Relaxed structures: DyFeCo4

Biaxial strain was applied to DyFeCo4 in the (0001) plane. Positive strain is tensile. The atoms and the rest of the lattice relaxed, so that the only stress is the imposed one.

DyFeCo4 (P-6m2), -1% biaxial strain in the (0001) plane, spin-polarized, relaxed in PBEsol (VASP):
{"group": "P-6m2", "cell": {"a": 4.774, "c": 3.931}, "sites": [["Co", "1c", "1/3", "2/3", 0], ["Co", "3k", 0.1678, 0.3355, 0.5], ["Dy", "1e", "2/3", "1/3", 0], ["Fe", "1a", 0, 0, 0]]}

DyFeCo4 (P-6m2), -0.5% biaxial strain in the (0001) plane, spin-polarized, relaxed in PBEsol (VASP):
{"group": "P-6m2", "cell": {"a": 4.798, "c": 3.93}, "sites": [["Co", "1c", "1/3", "2/3", 0], ["Co", "3k", 0.1678, 0.3356, 0.5], ["Dy", "1e", "2/3", "1/3", 0], ["Fe", "1a", 0, 0, 0]]}

DyFeCo4 (P-6m2), +0.5% biaxial strain in the (0001) plane, spin-polarized, relaxed in PBEsol (VASP):
{"group": "P-6m2", "cell": {"a": 4.847, "c": 3.898}, "sites": [["Co", "1c", "1/3", "2/3", 0], ["Co", "3k", 0.1678, 0.3356, 0.5], ["Dy", "1e", "2/3", "1/3", 0], ["Fe", "1a", 0, 0, 0]]}

DyFeCo4 (P-6m2), +1% biaxial strain in the (0001) plane, spin-polarized, relaxed in PBEsol (VASP):
{"group": "P-6m2", "cell": {"a": 4.871, "c": 3.882}, "sites": [["Co", "1c", "1/3", "2/3", 0], ["Co", "3k", 0.1678, 0.3356, 0.5], ["Dy", "1e", "2/3", "1/3", 0], ["Fe", "1a", 0, 0, 0]]}

DyFeCo4 (P-6m2), +1% biaxial strain in the (0001) plane, other dimensions held, spin-polarized, relaxed in PBEsol (VASP):
{"group": "P-6m2", "cell": {"a": 4.871, "c": 3.914}, "sites": [["Co", "1c", "1/3", "2/3", 0], ["Co", "3k", 0.1678, 0.3357, 0.5], ["Dy", "1e", "2/3", "1/3", 0], ["Fe", "1a", 0, 0, 0]]}
